Relaxed structures: PbGe7

One point defect at a time was put into PbGe7: Pb vacancy; Ge interstitial; F interstitial. The perfect cell has 32 atoms. Its lattice was held, and the atoms relaxed.

A neutral Pb vacancy in PbGe7 (P3m1), 32-atom cell, relaxed in PBE (GPAW):
{"group": "P3m1", "cell": {"a": 8.334, "c": 13.866}, "sites": [["Ge", "1a", 0, 0, 0.0805], ["Ge", "1a", 0, 0, 0.4017], ["Ge", "1a", 0, 0, 0.5807], ["Ge", "1b", "1/3", "2/3", 0.6494], ["Ge", "1b", "1/3", "2/3", 0.8296], ["Ge", "1c", "2/3", "1/3", 0.1678], ["Ge", "1c", "2/3", "1/3", 0.351], ["Ge", "3d", 0.0003, 0.5001, 0.4096], ["Ge", "3d", 0.0015, 0.5007, 0.1084], ["Ge", "3d", 0.1608, 0.3216, 0.1608], ["Ge", "3d", 0.1669, 0.3337, 0.3466], ["Ge", "3d", 0.2255, 0.1127, 0.8327], ["Ge", "3d", 0.3236, 0.1618, 0.6521], ["Ge", "3d", 0.5013, 0.0026, 0.5929], ["Pb", "3d", 0.5148, 0.0295, 0.9066]]}

A neutral Ge interstitial in PbGe7 (P3m1), 32-atom cell, relaxed in PBE (GPAW) (doubtful: the result may have an error that comes from the set-up or the analysis):
33
Lattice="8.3336 0 0 -4.1668 7.2171 0 0 0 13.8658" pbc="T T T"
Ge 1.788 3.291 1.531
Ge -0.297 6.903 1.533
Ge 3.811 6.867 1.603
Ge 5.934 3.281 1.844
Ge -0.251 2.057 2.366
Ge 1.742 5.672 2.437
Ge -2.386 5.754 2.366
Ge 3.803 2.052 2.454
Ge -0.243 2.1 4.889
Ge -2.344 5.738 4.889
Ge 1.791 5.7 4.941
Ge 3.876 2.093 4.96
Ge 5.993 3.315 5.587
Ge 3.889 6.911 5.652
Ge 1.819 3.314 5.763
Ge -0.261 6.917 5.762
Ge 6.027 3.334 8.044
Ge 3.891 6.911 8.126
Ge 1.856 3.338 8.275
Ge -0.222 6.936 8.273
Ge 1.801 0.893 8.976
Ge 6.065 1.009 9.021
Ge -0.277 4.506 8.969
Ge 4.033 4.528 9.021
Ge 3.894 2.098 10.732
Ge 7.267 1.631 11.248
Ge 5.17 5.257 11.25
Ge -0.651 4.29 11.442
Ge 1.457 0.693 11.503
Pb 1.879 3.446 12.578
Pb -0.117 6.901 12.581
Pb 3.073 6.441 12.824
Pb 5.36 2.947 13.034

A neutral F interstitial in PbGe7 (P3m1), 32-atom cell, relaxed in PBE (GPAW):
33
Lattice="8.3336 0 0 -4.1668 7.2171 0 0 0 13.8658" pbc="T T T"
Ge 8.302 0.051 1.487
Ge 2.083 3.646 1.544
Ge 4.173 0.031 1.564
Ge -2.067 3.653 1.664
Ge -2.098 6.087 2.349
Ge 0.032 2.418 2.379
Ge 4.155 2.436 2.359
Ge 2.092 6.057 2.359
Ge 0.044 2.42 4.891
Ge 4.228 2.409 4.889
Ge 2.131 6.001 4.892
Ge -2.063 6.079 4.881
Ge -2.026 3.66 5.622
Ge 0.015 0.025 5.719
Ge 4.224 0.002 5.68
Ge 2.136 3.589 5.684
Ge -1.97 3.603 8.1
Ge 0.091 0.023 8.229
Ge 4.242 0.03 8.176
Ge 2.146 3.606 8.177
Ge 4.278 4.784 8.844
Ge 2.186 1.208 9.032
Ge 6.318 1.244 8.974
Ge 0.075 4.834 8.968
Ge 5.661 1.926 11.314
Ge 4.168 4.512 11.317
Ge 2.065 0.577 11.475
Ge 0.358 4.626 11.469
F 3.099 6.139 11.559
Pb -0.379 0.913 12.677
Pb 2.28 3.089 12.683
Pb 0.311 7.08 12.671
Pb -1.953 4.286 12.843
